Relaxed structures: CdSnZnO3

One point defect at a time was put into CdSnZnO3: Zn-on-Cd antisite; Cd-on-Sn antisite. The perfect cell has 24 atoms. Its lattice was held, and the atoms relaxed.

CdSnZnO3 (P21/m), relaxed in r2SCAN+D3(BJ)-ATM:
{"group": "P2_1/m", "cell": {"a": 5.07, "b": 4.32, "c": 7.507, "beta": 91.16}, "sites": [["Cd", "2e", 0.3129, 0.25, 0.8361], ["O", "2e", 0.1996, 0.75, 0.7533], ["O", "2e", 0.2454, 0.75, 0.2436], ["O", "2e", 0.2978, 0.25, 0.4677], ["Sn", "2e", 0.1963, 0.25, 0.2006], ["Zn", "2e", 0.295, 0.75, 0.5039]]}

A neutral Zn-on-Cd antisite in CdSnZnO3 (P21/m), 24-atom cell, relaxed in r2SCAN+D3(BJ):
24
Lattice="4.8528 4.3243 -1.3894 -4.8528 4.3243 1.3894 2.2291 -4.3243 7.1516" pbc="T T T"
Zn 2.02 3.243 0.665
O 4.089 3.243 0.67
O 1.545 1.339 1.449
O 1.545 5.147 1.449
Sn -0.503 1.168 1.68
Sn -0.503 5.319 1.68
O -0.828 3.243 2.138
O 4.485 1.079 2.348
Cd -3.081 3.243 2.275
Zn 4.578 3.243 2.593
Zn 2.54 1.165 3.128
O 2.712 3.243 3.472
O -0.368 1.083 3.738
Zn -0.352 3.243 4.043
Zn -2.313 0.997 4.518
O -2.294 3.243 4.753
Cd 5.214 1.086 4.996
O 2.894 1.076 5.07
Sn 2.769 -1.081 5.471
Sn 2.754 3.243 5.508
O 0.732 -1.081 5.665
O 0.71 3.243 5.662
Cd 0.361 1.076 6.386
O -1.958 1.086 6.46

A neutral Zn-on-Cd antisite in CdSnZnO3 (P21/m), 24-atom cell, relaxed in rVV10:
24
Lattice="5.0236 4.4232 -1.457 -5.0236 4.4232 1.457 2.2308 -4.4232 7.2315" pbc="T T T"
Zn 2.069 3.317 0.705
O 4.149 3.317 0.651
O 1.554 1.387 1.463
O 1.554 5.248 1.463
Sn -0.541 1.197 1.704
Sn -0.541 5.438 1.704
O -0.913 3.317 2.171
O 4.591 1.1 2.353
Cd -3.191 3.317 2.375
Zn 4.684 3.317 2.59
Zn 2.602 1.205 3.141
O 2.787 3.317 3.495
O -0.433 1.112 3.81
Zn -0.415 3.317 4.11
Zn -2.421 1.006 4.598
O -2.405 3.317 4.815
Cd 5.333 1.112 4.974
O 2.992 1.105 5.108
Sn 2.81 -1.106 5.518
Sn 2.796 3.317 5.573
O 0.725 -1.106 5.727
O 0.705 3.317 5.733
Cd 0.31 1.1 6.431
O -2.031 1.107 6.565

A neutral Zn-on-Cd antisite in CdSnZnO3 (P21/m), 24-atom cell, relaxed in r2SCAN+D3(BJ)-ATM:
24
Lattice="4.872 4.3198 -1.403 -4.872 4.3198 1.403 2.2231 -4.3198 7.1698" pbc="T T T"
Zn 2.018 3.24 0.667
O 4.082 3.24 0.672
O 1.54 1.333 1.457
O 1.54 5.147 1.457
Sn -0.507 1.162 1.691
Sn -0.507 5.318 1.691
O -0.837 3.24 2.151
O 4.491 1.079 2.346
Cd -3.087 3.24 2.273
Zn 4.579 3.24 2.597
Zn 2.549 1.16 3.131
O 2.716 3.24 3.477
O -0.381 1.081 3.749
Zn -0.364 3.24 4.059
Zn -2.323 1 4.534
O -2.302 3.24 4.775
Cd 5.223 1.086 5.006
O 2.906 1.076 5.075
Sn 2.768 -1.08 5.48
Sn 2.75 3.24 5.513
O 0.73 -1.08 5.674
O 0.707 3.24 5.674
Cd 0.351 1.074 6.409
O -1.966 1.084 6.478

A neutral Cd-on-Sn antisite in CdSnZnO3 (P21/m), 24-atom cell, relaxed in r2SCAN+D3(BJ):
24
Lattice="4.8528 4.3243 -1.3894 -4.8528 4.3243 1.3894 2.2291 -4.3243 7.1516" pbc="T T T"
O 4.155 3.221 0.658
Cd 1.849 3.239 0.765
O 1.723 5.405 1.379
O 1.532 1.081 1.481
Sn -0.545 1.081 1.679
Cd -0.424 5.405 1.846
O -0.698 3.265 2.048
Cd -3.004 3.247 2.155
Zn 4.534 3.15 2.608
O 4.508 1.081 2.746
Zn 2.487 1.081 3.185
O 2.622 3.242 3.409
O -0.344 1.081 3.725
Zn -0.319 3.336 3.997
Zn -2.318 1.081 4.497
O -2.23 3.244 4.799
Cd 5.132 1.081 4.981
O 2.672 1.081 5.176
Sn 2.754 -1.117 5.465
Sn 2.754 3.279 5.465
O 0.716 -1.061 5.699
O 0.716 3.223 5.699
Cd 0.372 1.081 5.939
O -1.894 1.081 6.42

A neutral Cd-on-Sn antisite in CdSnZnO3 (P21/m), 24-atom cell, relaxed in rVV10:
24
Lattice="5.0236 4.4232 -1.457 -5.0236 4.4232 1.457 2.2308 -4.4232 7.2315" pbc="T T T"
O 4.236 3.281 0.629
Cd 1.912 3.308 0.783
O 1.729 5.529 1.384
O 1.529 1.106 1.491
Sn -0.58 1.106 1.706
Cd -0.44 5.529 1.861
O -0.787 3.354 2.086
Cd -3.111 3.327 2.24
Zn 4.637 3.214 2.609
O 4.577 1.106 2.749
Zn 2.524 1.106 3.206
O 2.682 3.321 3.414
O -0.408 1.106 3.785
Zn -0.387 3.421 4.066
Zn -2.405 1.106 4.571
O -2.342 3.314 4.871
Cd 5.229 1.106 4.985
O 2.716 1.106 5.225
Sn 2.795 -1.153 5.515
Sn 2.795 3.365 5.515
O 0.707 -1.097 5.768
O 0.707 3.309 5.768
Cd 0.378 1.106 6.028
O -1.924 1.106 6.519

A neutral Cd-on-Sn antisite in CdSnZnO3 (P21/m), 24-atom cell, relaxed in r2SCAN+D3(BJ)-ATM:
24
Lattice="4.872 4.3198 -1.403 -4.872 4.3198 1.403 2.2231 -4.3198 7.1698" pbc="T T T"
O 4.157 3.217 0.661
Cd 1.855 3.234 0.759
O 1.722 5.4 1.384
O 1.524 1.08 1.491
Sn -0.551 1.08 1.689
Cd -0.419 5.4 1.863
O -0.715 3.262 2.064
Cd -3.017 3.246 2.162
Zn 4.536 3.147 2.611
O 4.509 1.08 2.751
Zn 2.489 1.08 3.19
O 2.629 3.241 3.417
O -0.356 1.08 3.736
Zn -0.336 3.333 4.014
Zn -2.325 1.08 4.511
O -2.243 3.239 4.82
Cd 5.137 1.08 4.988
O 2.671 1.08 5.182
Sn 2.754 -1.118 5.473
Sn 2.754 3.278 5.473
O 0.716 -1.064 5.708
O 0.716 3.223 5.708
Cd 0.368 1.08 5.948
O -1.897 1.08 6.436
